Relaxed structures: Sn2S3Se

In Sn2S3Se, every Sn atom was replaced by Ge or Hf. Each began in the structure of Sn2S3Se, and the atoms and the lattice relaxed within its symmetry.

Ge2S3Se (P3m1), relaxed in PBE+D3(BJ) (VASP):
{"group": "P3m1", "cell": {"a": 3.456, "c": 23.149}, "sites": [["Ge", "1b", "1/3", "2/3", 0.1859], ["Ge", "1b", "1/3", "2/3", 0.6866], ["Ge", "1c", "2/3", "1/3", 0.4408], ["Ge", "1c", "2/3", "1/3", 0.9317], ["S", "1a", 0, 0, 0.5005], ["S", "1a", 0, 0, 0.7465], ["S", "1b", "1/3", "2/3", 0.3808], ["S", "1b", "1/3", "2/3", 0.872], ["S", "1c", "2/3", "1/3", 0.1258], ["S", "1c", "2/3", "1/3", 0.6269], ["Se", "1a", 0, 0, 0.2531], ["Se", "1a", 0, 0, 0.9993]]}

Hf2S3Se (P3m1), relaxed in PBE+D3(BJ) (VASP):
{"group": "P3m1", "cell": {"a": 3.631, "c": 23.652}, "sites": [["Hf", "1b", "1/3", "2/3", 0.1851], ["Hf", "1b", "1/3", "2/3", 0.6866], ["Hf", "1c", "2/3", "1/3", 0.4411], ["Hf", "1c", "2/3", "1/3", 0.9306], ["S", "1a", 0, 0, 0.5019], ["S", "1a", 0, 0, 0.7474], ["S", "1b", "1/3", "2/3", 0.3802], ["S", "1b", "1/3", "2/3", 0.871], ["S", "1c", "2/3", "1/3", 0.1254], ["S", "1c", "2/3", "1/3", 0.6258], ["Se", "1a", 0, 0, 0.0002], ["Se", "1a", 0, 0, 0.2547]]}

Ge2S3Se (P3m1), held on the lattice of Sn2S3Se, relaxed in PBE+D3(BJ) (VASP):
{"group": "P3m1", "cell": {"a": 3.709, "c": 23.391}, "sites": [["Ge", "1b", "1/3", "2/3", 0.1835], ["Ge", "1b", "1/3", "2/3", 0.687], ["Ge", "1c", "2/3", "1/3", 0.4391], ["Ge", "1c", "2/3", "1/3", 0.9366], ["S", "1a", 0, 0, 0.4956], ["S", "1a", 0, 0, 0.7436], ["S", "1b", "1/3", "2/3", 0.3824], ["S", "1b", "1/3", "2/3", 0.8795], ["S", "1c", "2/3", "1/3", 0.1259], ["S", "1c", "2/3", "1/3", 0.6305], ["Se", "1a", 0, 0, 0.2466], ["Se", "1a", 0, 0, 0.9999]]}
